Relaxed structures: CSi2O6

One point defect at a time was put into CSi2O6: O vacancy (site 3 of 3); Si vacancy. The perfect cell has 36 atoms. Its lattice was held, and the atoms relaxed.

A neutral O vacancy (site 3 of 3) in CSi2O6 (C2), 36-atom cell, relaxed in PBEsol (Quantum ESPRESSO):
35
Lattice="0.0496 4.8363 5.0854 0.0496 -4.8363 5.0854 7.5645 0 0.0798" pbc="T T T"
O 4.093 0.644 1.21
Si 1.788 -1.206 1.696
Si 5.556 1.244 1.671
O 5.273 -2.256 2.516
O 6.372 0.156 2.528
O 1.627 0.109 2.605
O 2.425 -2.327 2.659
O 2.502 2.505 2.76
Si 5.875 -1.081 3.445
Si 2.256 1.155 3.678
O 7.352 3.175 4.098
O 7.287 -1.514 4.201
O 4.676 -0.558 4.403
O 0.997 -3.346 4.71
O 1.161 1.522 4.848
O 4.945 3.941 4.844
C 3.594 0.11 4.95
C 0.079 2.345 5.107
C 7.567 -2.461 5.177
C 3.84 4.717 5.171
O 6.396 -3.183 5.389
O 6.544 1.534 5.435
O 2.754 -0.909 5.475
O 2.769 3.886 5.452
O 4.043 0.937 5.988
O 0.37 3.131 6.219
O 0.396 -1.848 6.278
Si 5.509 1.273 6.68
Si 1.86 -1.272 6.808
O 1.506 0.074 7.624
O 6.085 0.097 7.639
O 5.255 -2.354 7.723
Si 5.929 -1.181 8.611
Si 2.115 1.2 8.597
O 3.569 0.718 9.203

A neutral Si vacancy in CSi2O6 (C2), 36-atom cell, spin-polarized, relaxed in PBEsol (Quantum ESPRESSO):
35
Lattice="0.0496 4.8363 5.0854 0.0496 -4.8363 5.0854 7.5645 0 0.0798" pbc="T T T"
O 4.089 0.743 1.151
Si 1.79 -1.081 1.708
Si 5.526 1.285 1.716
O 5.159 -2.161 2.429
O 2.37 -2.265 2.643
O 1.562 0.234 2.687
O 6.203 0.22 2.732
O 2.26 2.355 2.729
Si 5.884 -1.17 3.486
O 7.309 -1.815 3.996
O 3.48 0.372 3.965
O 7.296 3.347 4.111
O 1.104 1.723 4.67
O 1.121 -3.376 4.79
O 4.899 3.969 4.83
O 5.017 -0.98 4.876
C 7.601 -2.554 5.136
C 3.846 -0.243 5.124
C 7.612 2.493 5.141
C 3.834 4.792 5.146
O 6.539 1.628 5.416
O 2.739 3.999 5.447
O 6.521 -3.348 5.474
O 2.876 -1.12 5.566
O 0.327 -1.694 6.108
O 4.116 0.741 6.085
O 0.373 3.216 6.215
Si 5.54 1.328 6.686
Si 1.777 -1.301 6.777
O 5.265 -2.198 7.62
O 1.544 0.091 7.568
O 6.178 0.259 7.717
Si 5.884 -1.065 8.588
Si 2.131 1.227 8.563
O 3.597 0.755 9.132
